Relaxed structures: SrPtO3

Films of SrPtO3 with (110) faces were cut to different thicknesses. Each has the bulk's composition, and bare surfaces. Indices refer to the conventional cell of the ordered crystal (Cmcm). The in-plane lattice was held at the bulk's, and all atoms relaxed.

The (110) surface of SrPtO3 (Cmcm), 6.1 Å film, relaxed in r2SCAN:
20
Lattice="7.5594 0 0 0 5.3846 0 0 0 18.3675" pbc="T T F"
O 0.01 4.577 6.503
O 3.77 4.577 6.503
Sr 5.67 3.185 6.917
O 1.89 0.94 7.3
Sr 1.89 3.32 7.533
Pt 3.785 0.46 7.866
Pt 7.554 0.46 7.866
O 5.67 5.194 8.327
O 4.038 2.369 8.52
O 7.301 2.369 8.52
O 0.258 0.532 9.847
O 3.522 0.532 9.847
O 1.89 3.092 10.041
Pt 0.005 2.441 10.501
Pt 3.775 2.441 10.501
Sr 5.67 4.966 10.834
O 5.67 1.961 11.068
Sr 1.89 5.101 11.45
O 3.789 3.708 11.864
O 7.55 3.708 11.864

The (110) surface of SrPtO3 (Cmcm), 6.1 Å film, relaxed in PBEsol:
20
Lattice="7.5152 0 0 0 5.3435 0 0 0 18.3675" pbc="T T F"
O 0.008 4.484 6.502
O 3.75 4.484 6.502
Sr 5.636 3.115 6.932
O 1.879 0.892 7.302
Sr 1.879 3.255 7.553
Pt 3.761 0.42 7.852
Pt 7.511 0.42 7.852
O 5.636 5.143 8.313
O 4.002 2.327 8.512
O 7.271 2.327 8.512
O 0.244 0.552 9.856
O 3.513 0.552 9.856
O 1.879 3.079 10.055
Pt 0.004 2.459 10.516
Pt 3.754 2.459 10.516
Sr 5.636 4.968 10.815
O 5.636 1.987 11.065
Sr 1.879 5.107 11.435
O 3.765 3.739 11.866
O 7.507 3.739 11.866

The (110) surface of SrPtO3 (Cmcm), 9.2 Å film, relaxed in r2SCAN:
30
Lattice="7.5594 0 0 0 5.3846 0 0 0 21.4226" pbc="T T F"
O 0.149 4.666 6.513
O 3.63 4.666 6.513
Sr 5.67 3.297 6.826
O 1.89 1.28 7.302
Pt 0.02 0.702 7.729
Pt 3.76 0.702 7.729
O 5.67 0.057 7.924
Sr 1.89 3.552 7.98
O 4.116 2.55 8.769
O 7.223 2.55 8.769
O 0.275 0.259 9.64
O 3.504 0.259 9.64
Sr 5.67 4.339 10.046
O 1.89 2.634 10.359
Pt 0 1.934 10.711
Pt 3.78 1.934 10.711
O 5.67 1.234 11.064
Sr 1.89 4.914 11.377
O 4.055 3.609 11.783
O 7.284 3.609 11.783
O 0.336 1.318 12.653
O 3.444 1.318 12.653
Sr 5.67 0.316 13.443
O 1.89 3.811 13.499
Pt 3.799 3.166 13.694
Pt 7.54 3.166 13.694
O 5.67 2.588 14.121
Sr 1.89 0.571 14.596
O 3.929 4.587 14.91
O 7.41 4.587 14.91

The (110) surface of SrPtO3 (Cmcm), 9.2 Å film, relaxed in PBEsol:
30
Lattice="7.5152 0 0 0 5.3435 0 0 0 21.4226" pbc="T T F"
O 0.147 4.594 6.519
O 3.611 4.594 6.519
Sr 5.636 3.246 6.839
O 1.879 1.256 7.296
Pt 0.021 0.682 7.725
Pt 3.737 0.682 7.725
O 5.636 0.041 7.921
Sr 1.879 3.508 7.981
O 4.088 2.511 8.769
O 7.185 2.511 8.769
O 0.271 0.243 9.658
O 3.487 0.243 9.658
Sr 5.636 4.311 10.045
O 1.879 2.618 10.35
Pt 0 1.919 10.711
Pt 3.758 1.919 10.711
O 5.636 1.221 11.073
Sr 1.879 4.871 11.377
O 4.028 3.595 11.764
O 7.245 3.595 11.764
O 0.33 1.327 12.654
O 3.428 1.327 12.654
Sr 5.636 0.331 13.442
O 1.879 3.797 13.502
Pt 3.779 3.157 13.697
Pt 7.494 3.157 13.697
O 5.636 2.583 14.126
Sr 1.879 0.592 14.584
O 3.905 4.588 14.904
O 7.368 4.588 14.904

The (110) surface of SrPtO3 (Cmcm), 12.2 Å film, relaxed in r2SCAN:
40
Lattice="7.5594 0 0 0 5.3846 0 0 0 24.4777" pbc="T T F"
O 0.152 4.68 6.517
O 3.627 4.68 6.517
Sr 5.67 3.32 6.799
O 1.89 1.302 7.3
Pt 0.022 0.721 7.731
Pt 3.758 0.721 7.731
O 5.67 0.073 7.909
Sr 1.89 3.573 7.985
O 4.11 2.569 8.776
O 7.229 2.569 8.776
O 0.291 0.27 9.638
O 3.489 0.27 9.638
Sr 5.67 4.281 9.995
O 1.89 2.621 10.367
Pt 3.783 1.939 10.714
Pt 7.556 1.939 10.714
O 5.67 1.222 10.958
Sr 1.89 4.815 11.402
O 4.107 3.609 11.866
O 7.232 3.609 11.866
O 0.327 1.226 12.612
O 3.452 1.226 12.612
Sr 5.67 0.02 13.076
O 1.89 3.613 13.52
Pt 0.003 2.896 13.763
Pt 3.777 2.896 13.763
O 5.67 2.214 14.111
Sr 1.89 0.554 14.483
O 4.071 4.565 14.839
O 7.268 4.565 14.839
O 0.33 2.266 15.701
O 3.45 2.266 15.701
Sr 5.67 1.262 16.493
O 1.89 4.762 16.568
Pt 3.801 4.114 16.747
Pt 7.538 4.114 16.747
O 5.67 3.533 17.177
Sr 1.89 1.515 17.679
O 3.932 0.155 17.96
O 7.407 0.155 17.96

The (110) surface of SrPtO3 (Cmcm), 12.2 Å film, relaxed in PBEsol:
40
Lattice="7.5152 0 0 0 5.3435 0 0 0 24.4777" pbc="T T F"
O 0.149 4.604 6.524
O 3.609 4.604 6.524
Sr 5.636 3.257 6.817
O 1.879 1.269 7.296
Pt 0.022 0.69 7.732
Pt 3.735 0.69 7.732
O 5.636 0.04 7.913
Sr 1.879 3.518 7.988
O 4.083 2.524 8.778
O 7.189 2.524 8.778
O 0.284 0.249 9.655
O 3.474 0.249 9.655
Sr 5.636 4.235 9.999
O 1.879 2.599 10.362
Pt 3.762 1.913 10.718
Pt 7.511 1.913 10.718
O 5.636 1.192 10.965
Sr 1.879 4.775 11.399
O 4.082 3.582 11.865
O 7.191 3.582 11.865
O 0.324 1.216 12.612
O 3.433 1.216 12.612
Sr 5.636 0.023 13.079
O 1.879 3.607 13.513
Pt 0.004 2.885 13.76
Pt 3.754 2.885 13.76
O 5.636 2.2 14.116
Sr 1.879 0.563 14.479
O 4.042 4.549 14.823
O 7.231 4.549 14.823
O 0.326 2.274 15.7
O 3.432 2.274 15.7
Sr 5.636 1.28 16.49
O 1.879 4.758 16.565
Pt 3.78 4.108 16.745
Pt 7.493 4.108 16.745
O 5.636 3.529 17.181
Sr 1.879 1.541 17.661
O 3.907 0.195 17.953
O 7.366 0.195 17.953
